Relaxed structures: Cu3N

In Cu3N, one Cu atom in 24 was replaced by Ti or Mo. All runs used one cell of 32 atoms, in which the atoms and the lattice relaxed.

Ti substituting for Cu in Cu3N (Pm-3m), 1 in 24, spin-polarized, relaxed in r2SCAN (our DFT code):
{"group": "P4/mmm", "cell": {"a": 7.587, "c": 7.636}, "sites": [["Cu", "1b", 0, 0, 0.5], ["Cu", "1c", 0.5, 0.5, 0], ["Cu", "1d", 0.5, 0.5, 0.5], ["Cu", "2e", 0, 0.5, 0.5], ["Cu", "2f", 0, 0.5, 0], ["Cu", "8s", 0, 0.2526, 0.2533], ["Cu", "8t", 0.2504, 0.5, 0.2505], ["N", "2g", 0, 0, 0.2574], ["N", "2h", 0.5, 0.5, 0.2497], ["N", "4i", 0, 0.5, 0.2515], ["Ti", "1a", 0, 0, 0]]}

Ti substituting for Cu in Cu3N (Pm-3m), 1 in 24, spin-polarized, relaxed in SOGGA (VASP) (doubtful):
{"group": "P4/mmm", "cell": {"a": 7.526, "c": 7.571}, "sites": [["Cu", "1b", 0, 0, 0.5], ["Cu", "1c", 0.5, 0.5, 0], ["Cu", "1d", 0.5, 0.5, 0.5], ["Cu", "2e", 0, 0.5, 0.5], ["Cu", "2f", 0, 0.5, 0], ["Cu", "8s", 0, 0.2525, 0.2476], ["Cu", "8t", 0.2503, 0.5, 0.2518], ["N", "2g", 0, 0, 0.2564], ["N", "2h", 0.5, 0.5, 0.2495], ["N", "4i", 0, 0.5, 0.252], ["Ti", "1a", 0, 0, 0]]}

Ti substituting for Cu in Cu3N (Pm-3m), 1 in 24, spin-polarized, relaxed in r2SCAN+rVV10 (our DFT code):
{"group": "P4/mmm", "cell": {"a": 7.553, "c": 7.618}, "sites": [["Cu", "1b", 0, 0, 0.5], ["Cu", "1c", 0.5, 0.5, 0], ["Cu", "1d", 0.5, 0.5, 0.5], ["Cu", "2e", 0, 0.5, 0.5], ["Cu", "2f", 0, 0.5, 0], ["Cu", "8s", 0, 0.2525, 0.2563], ["Cu", "8t", 0.2504, 0.5, 0.2505], ["N", "2g", 0, 0, 0.2577], ["N", "2h", 0.5, 0.5, 0.2498], ["N", "4i", 0, 0.5, 0.251], ["Ti", "1a", 0, 0, 0]]}

Ti substituting for Cu in Cu3N (Pm-3m), 1 in 24, spin-polarized, relaxed in LDA (SIESTA) (doubtful):
{"group": "P4/mmm", "cell": {"a": 7.5, "c": 7.533}, "sites": [["Cu", "1b", 0, 0, 0.5], ["Cu", "1c", 0.5, 0.5, 0], ["Cu", "1d", 0.5, 0.5, 0.5], ["Cu", "2e", 0, 0.5, 0.5], ["Cu", "2f", 0, 0.5, 0], ["Cu", "8s", 0, 0.2524, 0.2461], ["Cu", "8t", 0.2503, 0.5, 0.251], ["N", "2g", 0, 0, 0.2562], ["N", "2h", 0.5, 0.5, 0.2498], ["N", "4i", 0, 0.5, 0.2523], ["Ti", "1a", 0, 0, 0]]}

Mo substituting for Cu in Cu3N (Pm-3m), 1 in 24, spin-polarized, relaxed in r2SCAN (our DFT code):
{"group": "P4/mmm", "cell": {"a": 7.615, "c": 7.622}, "sites": [["Cu", "1b", 0, 0, 0.5], ["Cu", "1c", 0.5, 0.5, 0], ["Cu", "1d", 0.5, 0.5, 0.5], ["Cu", "2e", 0, 0.5, 0.5], ["Cu", "2f", 0, 0.5, 0], ["Cu", "8s", 0, 0.2534, 0.2381], ["Cu", "8t", 0.2504, 0.5, 0.2523], ["Mo", "1a", 0, 0, 0], ["N", "2g", 0, 0, 0.2588], ["N", "2h", 0.5, 0.5, 0.2495], ["N", "4i", 0, 0.5, 0.253]]}

Mo substituting for Cu in Cu3N (Pm-3m), 1 in 24, spin-polarized, relaxed in PBEsol (our DFT code):
{"group": "P4/mmm", "cell": {"a": 7.563, "c": 7.578}, "sites": [["Cu", "1b", 0, 0, 0.5], ["Cu", "1c", 0.5, 0.5, 0], ["Cu", "1d", 0.5, 0.5, 0.5], ["Cu", "2e", 0, 0.5, 0.5], ["Cu", "2f", 0, 0.5, 0], ["Cu", "8s", 0, 0.2534, 0.2341], ["Cu", "8t", 0.2504, 0.5, 0.2527], ["Mo", "1a", 0, 0, 0], ["N", "2g", 0, 0, 0.2593], ["N", "2h", 0.5, 0.5, 0.2495], ["N", "4i", 0, 0.5, 0.2533]]}

Mo substituting for Cu in Cu3N (Pm-3m), 1 in 24, spin-polarized, relaxed in SOGGA (VASP):
{"group": "P4/mmm", "cell": {"a": 7.547, "c": 7.565}, "sites": [["Cu", "1b", 0, 0, 0.5], ["Cu", "1c", 0.5, 0.5, 0], ["Cu", "1d", 0.5, 0.5, 0.5], ["Cu", "2e", 0, 0.5, 0.5], ["Cu", "2f", 0, 0.5, 0], ["Cu", "8s", 0, 0.2534, 0.2346], ["Cu", "8t", 0.2504, 0.5, 0.2524], ["Mo", "1a", 0, 0, 0], ["N", "2g", 0, 0, 0.2592], ["N", "2h", 0.5, 0.5, 0.2495], ["N", "4i", 0, 0.5, 0.2533]]}

Mo substituting for Cu in Cu3N (Pm-3m), 1 in 24, spin-polarized, relaxed in r2SCAN+rVV10 (our DFT code):
{"group": "P4/mmm", "cell": {"a": 7.586, "c": 7.6}, "sites": [["Cu", "1b", 0, 0, 0.5], ["Cu", "1c", 0.5, 0.5, 0], ["Cu", "1d", 0.5, 0.5, 0.5], ["Cu", "2e", 0, 0.5, 0.5], ["Cu", "2f", 0, 0.5, 0], ["Cu", "8s", 0, 0.2533, 0.2388], ["Cu", "8t", 0.2504, 0.5, 0.2522], ["Mo", "1a", 0, 0, 0], ["N", "2g", 0, 0, 0.2591], ["N", "2h", 0.5, 0.5, 0.2495], ["N", "4i", 0, 0.5, 0.253]]}

Mo substituting for Cu in Cu3N (Pm-3m), 1 in 24, spin-polarized, relaxed in HSE06 (our DFT code):
{"group": "P4/mmm", "cell": {"a": 7.691, "c": 7.656}, "sites": [["Cu", "1b", 0, 0, 0.5], ["Cu", "1c", 0.5, 0.5, 0], ["Cu", "1d", 0.5, 0.5, 0.5], ["Cu", "2e", 0, 0.5, 0.5], ["Cu", "2f", 0, 0.5, 0], ["Cu", "8s", 0, 0.2538, 0.2403], ["Cu", "8t", 0.2503, 0.5, 0.2509], ["Mo", "1a", 0, 0, 0], ["N", "2g", 0, 0, 0.2558], ["N", "2h", 0.5, 0.5, 0.2498], ["N", "4i", 0, 0.5, 0.2529]]}

Mo substituting for Cu in Cu3N (Pm-3m), 1 in 24, spin-polarized, relaxed in LDA (SIESTA):
{"group": "P4/mmm", "cell": {"a": 7.52, "c": 7.537}, "sites": [["Cu", "1b", 0, 0, 0.5], ["Cu", "1c", 0.5, 0.5, 0], ["Cu", "1d", 0.5, 0.5, 0.5], ["Cu", "2e", 0, 0.5, 0.5], ["Cu", "2f", 0, 0.5, 0], ["Cu", "8s", 0, 0.2532, 0.2345], ["Cu", "8t", 0.2503, 0.5, 0.252], ["Mo", "1a", 0, 0, 0], ["N", "2g", 0, 0, 0.2596], ["N", "2h", 0.5, 0.5, 0.2496], ["N", "4i", 0, 0.5, 0.2533]]}
